Relaxed structures: CoNiSi4

One point defect at a time was put into CoNiSi4: Si vacancy (next to 1 Co and 3 Ni); Co-on-Ni antisite (site 1 of 2); Ni vacancy (site 2 of 2). The perfect cell has 24 atoms. Its lattice was held, and the atoms relaxed.

A neutral Si vacancy (next to 1 Co and 3 Ni) in CoNiSi4 (Imma), 24-atom cell, relaxed in PBE:
23
Lattice="7.6102 0.0034 0.0097 -3.814 2.1961 6.2126 -3.8021 -6.5962 -0.0045" pbc="T T T"
Co -1.901 -3.298 0.026
Co 1.904 -3.296 0.031
Ni 3.805 -0.006 0.038
Co 0 0.001 0.108
Si -1.903 -5.473 0.795
Si 1.905 -5.471 0.799
Si 0 -2.221 0.794
Si 3.805 -2.224 0.812
Si -1.908 -3.291 2.349
Si 1.905 -3.289 2.354
Si -0.003 -0.013 2.362
Si 3.802 -0.001 2.386
Co -3.808 -2.196 3.131
Ni -0.003 -2.198 3.148
Ni -1.896 1.097 3.142
Ni 1.887 1.099 3.147
Si -3.808 -4.366 3.917
Si -1.926 -1.116 3.941
Si 1.917 -1.114 3.946
Si -3.811 -2.172 5.457
Si -0.006 -2.22 5.496
Si -1.954 1.094 5.485
Si 1.939 1.096 5.49

A neutral Co-on-Ni antisite (site 1 of 2) in CoNiSi4 (Imma), 24-atom cell, relaxed in PBE:
{"group": "C2/m", "cell": {"a": 13.189, "b": 7.61, "c": 7.615, "beta": 125.27}, "sites": [["Co", "2a", 0, 0, 0], ["Co", "2c", 0, 0, 0.5], ["Co", "2d", 0, 0.5, 0.5], ["Co", "4f", 0.25, 0.25, 0.5], ["Ni", "2b", 0, 0.5, 0], ["Ni", "4e", 0.25, 0.25, 0], ["Si", "4i", 0.1216, 0, 0.8709], ["Si", "4i", 0.1235, 0.5, 0.8706], ["Si", "4i", 0.1253, 0, 0.3761], ["Si", "4i", 0.1272, 0.5, 0.3802], ["Si", "8j", 0.1235, 0.2493, 0.6198], ["Si", "8j", 0.1254, 0.247, 0.1291]]}

A neutral Ni vacancy (site 2 of 2) in CoNiSi4 (Imma), 24-atom cell, relaxed in PBE:
23
Lattice="7.6102 0.0034 0.0097 -3.814 2.1961 6.2126 -3.8021 -6.5962 -0.0045" pbc="T T T"
Co 5.68 -3.29 0.038
Co -0.008 -0.006 0.041
Co 1.819 -3.414 0.205
Si -1.892 -5.498 0.748
Si 1.841 -5.597 0.831
Si 3.752 -2.264 0.828
Si -0.044 -2.199 0.843
Si -1.895 -3.237 2.346
Si 3.922 -0.042 2.28
Si 0.026 0.14 2.363
Si 1.837 -3.276 2.472
Ni -1.683 -5.454 3.083
Co -3.816 -2.202 3.148
Ni -0.081 -1.991 3.199
Si -3.779 -4.44 3.784
Si 0.117 -4.294 3.933
Si 1.93 -1.057 3.939
Si -1.999 -1.056 4.046
Si 1.927 1.072 5.445
Si -3.855 -2.228 5.482
Si -0.059 -2.185 5.544
Si -2.002 0.965 5.475
Ni -0.086 2.078 6.076
